Relaxed structures: Mg4ZnCdO6

Biaxial strain was applied to Mg4ZnCdO6 in the (001) plane. Positive strain is tensile. Indices refer to the conventional cell of the ordered crystal (Pm). The atoms and the rest of the lattice relaxed, so that the only stress is the imposed one.

Mg4ZnCdO6 (Pm), -1% biaxial strain in the (001) plane, relaxed in r2SCAN:
{"group": "Pm", "cell": {"a": 5.235, "b": 3.011, "c": 7.528, "beta": 90.21}, "sites": [["Cd", "1a", 0.4172, 0, 0.3347], ["Mg", "1a", 0.0814, 0, 0.6731], ["Mg", "1a", 0.7505, 0, 0.9925], ["Mg", "1b", 0.2494, 0.5, 0.9973], ["Mg", "1b", 0.9161, 0.5, 0.331], ["O", "1a", 0.0695, 0, 0.1585], ["O", "1a", 0.4125, 0, 0.8371], ["O", "1a", 0.7694, 0, 0.5033], ["O", "1b", 0.2331, 0.5, 0.5198], ["O", "1b", 0.598, 0.5, 0.1461], ["O", "1b", 0.9187, 0.5, 0.8344], ["Zn", "1b", 0.5842, 0.5, 0.6721]]}

Mg4ZnCdO6 (Pm), -1% biaxial strain in the (001) plane, relaxed in PBEsol:
{"group": "Pm", "cell": {"a": 5.235, "b": 3.016, "c": 7.534, "beta": 90.18}, "sites": [["Cd", "1a", 0.4171, 0, 0.3347], ["Mg", "1a", 0.082, 0, 0.6733], ["Mg", "1a", 0.7501, 0, 0.9919], ["Mg", "1b", 0.2497, 0.5, 0.9981], ["Mg", "1b", 0.9156, 0.5, 0.3309], ["O", "1a", 0.0693, 0, 0.1586], ["O", "1a", 0.4128, 0, 0.8369], ["O", "1a", 0.7688, 0, 0.5037], ["O", "1b", 0.2336, 0.5, 0.5195], ["O", "1b", 0.5978, 0.5, 0.1463], ["O", "1b", 0.9189, 0.5, 0.8344], ["Zn", "1b", 0.5842, 0.5, 0.6717]]}

Mg4ZnCdO6 (Pm), -0.5% biaxial strain in the (001) plane, relaxed in r2SCAN:
{"group": "Pm", "cell": {"a": 5.262, "b": 3.027, "c": 7.508, "beta": 90.21}, "sites": [["Cd", "1a", 0.4172, 0, 0.3348], ["Mg", "1a", 0.0814, 0, 0.6728], ["Mg", "1a", 0.7506, 0, 0.9927], ["Mg", "1b", 0.2494, 0.5, 0.9972], ["Mg", "1b", 0.916, 0.5, 0.3311], ["O", "1a", 0.0695, 0, 0.1586], ["O", "1a", 0.4127, 0, 0.8368], ["O", "1a", 0.7691, 0, 0.5035], ["O", "1b", 0.2326, 0.5, 0.5194], ["O", "1b", 0.5982, 0.5, 0.1464], ["O", "1b", 0.9188, 0.5, 0.8344], ["Zn", "1b", 0.5844, 0.5, 0.6722]]}

Mg4ZnCdO6 (Pm), -0.5% biaxial strain in the (001) plane, relaxed in PBEsol:
{"group": "Pm", "cell": {"a": 5.262, "b": 3.031, "c": 7.512, "beta": 90.18}, "sites": [["Cd", "1a", 0.4171, 0, 0.3348], ["Mg", "1a", 0.0819, 0, 0.673], ["Mg", "1a", 0.7502, 0, 0.992], ["Mg", "1b", 0.2498, 0.5, 0.9981], ["Mg", "1b", 0.9156, 0.5, 0.331], ["O", "1a", 0.0694, 0, 0.1586], ["O", "1a", 0.4129, 0, 0.8367], ["O", "1a", 0.7685, 0, 0.5039], ["O", "1b", 0.2331, 0.5, 0.5191], ["O", "1b", 0.598, 0.5, 0.1466], ["O", "1b", 0.919, 0.5, 0.8344], ["Zn", "1b", 0.5844, 0.5, 0.6718]]}

Mg4ZnCdO6 (Pm), +0.5% biaxial strain in the (001) plane, relaxed in r2SCAN:
{"group": "Pm", "cell": {"a": 5.314, "b": 3.057, "c": 7.467, "beta": 90.19}, "sites": [["Cd", "1a", 0.4172, 0, 0.335], ["Mg", "1a", 0.0812, 0, 0.6722], ["Mg", "1a", 0.751, 0, 0.9931], ["Mg", "1b", 0.2494, 0.5, 0.997], ["Mg", "1b", 0.916, 0.5, 0.3313], ["O", "1a", 0.0697, 0, 0.1586], ["O", "1a", 0.413, 0, 0.8364], ["O", "1a", 0.7685, 0, 0.5039], ["O", "1b", 0.2316, 0.5, 0.5185], ["O", "1b", 0.5986, 0.5, 0.1471], ["O", "1b", 0.9189, 0.5, 0.8344], ["Zn", "1b", 0.5848, 0.5, 0.6725]]}

Mg4ZnCdO6 (Pm), +0.5% biaxial strain in the (001) plane, relaxed in PBEsol:
{"group": "Pm", "cell": {"a": 5.314, "b": 3.061, "c": 7.469, "beta": 90.16}, "sites": [["Cd", "1a", 0.4171, 0, 0.3351], ["Mg", "1a", 0.0818, 0, 0.6725], ["Mg", "1a", 0.7505, 0, 0.9924], ["Mg", "1b", 0.2498, 0.5, 0.9979], ["Mg", "1b", 0.9155, 0.5, 0.3312], ["O", "1a", 0.0695, 0, 0.1586], ["O", "1a", 0.4133, 0, 0.8362], ["O", "1a", 0.7679, 0, 0.5043], ["O", "1b", 0.2321, 0.5, 0.5182], ["O", "1b", 0.5983, 0.5, 0.1472], ["O", "1b", 0.9192, 0.5, 0.8344], ["Zn", "1b", 0.5848, 0.5, 0.672]]}

Mg4ZnCdO6 (Pm), +1% biaxial strain in the (001) plane, relaxed in r2SCAN:
{"group": "Pm", "cell": {"a": 5.341, "b": 3.072, "c": 7.446, "beta": 90.18}, "sites": [["Cd", "1a", 0.4172, 0, 0.3352], ["Mg", "1a", 0.0811, 0, 0.6719], ["Mg", "1a", 0.7511, 0, 0.9933], ["Mg", "1b", 0.2494, 0.5, 0.9969], ["Mg", "1b", 0.9159, 0.5, 0.3314], ["O", "1a", 0.0698, 0, 0.1586], ["O", "1a", 0.4132, 0, 0.8362], ["O", "1a", 0.7682, 0, 0.5041], ["O", "1b", 0.231, 0.5, 0.518], ["O", "1b", 0.5988, 0.5, 0.1474], ["O", "1b", 0.919, 0.5, 0.8344], ["Zn", "1b", 0.5851, 0.5, 0.6726]]}

Mg4ZnCdO6 (Pm), +1% biaxial strain in the (001) plane, relaxed in PBEsol:
{"group": "Pm", "cell": {"a": 5.341, "b": 3.077, "c": 7.447, "beta": 90.15}, "sites": [["Cd", "1a", 0.4171, 0, 0.3352], ["Mg", "1a", 0.0818, 0, 0.6722], ["Mg", "1a", 0.7506, 0, 0.9926], ["Mg", "1b", 0.2499, 0.5, 0.9979], ["Mg", "1b", 0.9154, 0.5, 0.3313], ["O", "1a", 0.0696, 0, 0.1587], ["O", "1a", 0.4135, 0, 0.836], ["O", "1a", 0.7676, 0, 0.5045], ["O", "1b", 0.2316, 0.5, 0.5178], ["O", "1b", 0.5985, 0.5, 0.1476], ["O", "1b", 0.9192, 0.5, 0.8344], ["Zn", "1b", 0.5851, 0.5, 0.6721]]}

Mg4ZnCdO6 (Pm), +1% biaxial strain in the (001) plane, other dimensions held, relaxed in r2SCAN:
{"group": "Pm", "cell": {"a": 5.341, "b": 3.072, "c": 7.485, "beta": 90.21}, "sites": [["Cd", "1a", 0.4173, 0, 0.3351], ["Mg", "1a", 0.0811, 0, 0.6719], ["Mg", "1a", 0.751, 0, 0.9934], ["Mg", "1b", 0.2494, 0.5, 0.9969], ["Mg", "1b", 0.9159, 0.5, 0.3313], ["O", "1a", 0.0699, 0, 0.1587], ["O", "1a", 0.4131, 0, 0.8363], ["O", "1a", 0.7682, 0, 0.5039], ["O", "1b", 0.2316, 0.5, 0.5182], ["O", "1b", 0.5986, 0.5, 0.1474], ["O", "1b", 0.9188, 0.5, 0.8343], ["Zn", "1b", 0.5849, 0.5, 0.6727]]}

Mg4ZnCdO6 (Pm), +1% biaxial strain in the (001) plane, other dimensions held, relaxed in PBEsol:
{"group": "Pm", "cell": {"a": 5.341, "b": 3.077, "c": 7.491, "beta": 90.17}, "sites": [["Cd", "1a", 0.4171, 0, 0.3352], ["Mg", "1a", 0.0818, 0, 0.6722], ["Mg", "1a", 0.7505, 0, 0.9926], ["Mg", "1b", 0.2499, 0.5, 0.9978], ["Mg", "1b", 0.9154, 0.5, 0.3312], ["O", "1a", 0.0697, 0, 0.1587], ["O", "1a", 0.4134, 0, 0.8361], ["O", "1a", 0.7676, 0, 0.5043], ["O", "1b", 0.2322, 0.5, 0.518], ["O", "1b", 0.5982, 0.5, 0.1475], ["O", "1b", 0.919, 0.5, 0.8343], ["Zn", "1b", 0.5849, 0.5, 0.6721]]}
